Relaxed structures: NaH3Si2O6

In NaH3Si2O6, a fraction x of the Na atoms was replaced by Li. Every composition used one cell of 48 atoms with 4 of these sites, and the atoms and the lattice relaxed.

NaH3Si2O6 (Fdd2), relaxed in r2SCAN:
{"group": "Fdd2", "cell": {"a": 15.947, "b": 18.207, "c": 7.115}, "sites": [["H", "16b", 0.0038, 0.12, 0.5288], ["H", "16b", 0.0159, 0.1134, 0.7465], ["H", "16b", 0.0889, 0.0747, 0.9645], ["Na", "16b", 0.1103, 0.4881, 0.1354], ["O", "16b", 0.0087, 0.0847, 0.6299], ["O", "16b", 0.0147, 0.1861, 0.3257], ["O", "16b", 0.0432, 0.1465, 0.9648], ["O", "16b", 0.0785, 0.4139, 0.6797], ["O", "16b", 0.0918, 0.2753, 0.5672], ["O", "16b", 0.1197, 0.0256, 0.9486], ["Si", "16b", 0.0249, 0.3412, 0.6227], ["Si", "16b", 0.1038, 0.2266, 0.3765]]}

NaH3Si2O6 (Fdd2), relaxed in PBEsol:
{"group": "Fdd2", "cell": {"a": 16.196, "b": 18.095, "c": 7.116}, "sites": [["H", "16b", 0.0056, 0.1211, 0.5267], ["H", "16b", 0.0162, 0.1142, 0.7488], ["H", "16b", 0.0885, 0.0771, 0.9641], ["Na", "16b", 0.1084, 0.4875, 0.1363], ["O", "16b", 0.0088, 0.085, 0.6299], ["O", "16b", 0.0162, 0.1837, 0.3264], ["O", "16b", 0.0428, 0.1448, 0.9623], ["O", "16b", 0.078, 0.4151, 0.6802], ["O", "16b", 0.0896, 0.2749, 0.5692], ["O", "16b", 0.122, 0.0272, 0.9482], ["Si", "16b", 0.0242, 0.3422, 0.6224], ["Si", "16b", 0.1032, 0.2269, 0.3757]]}
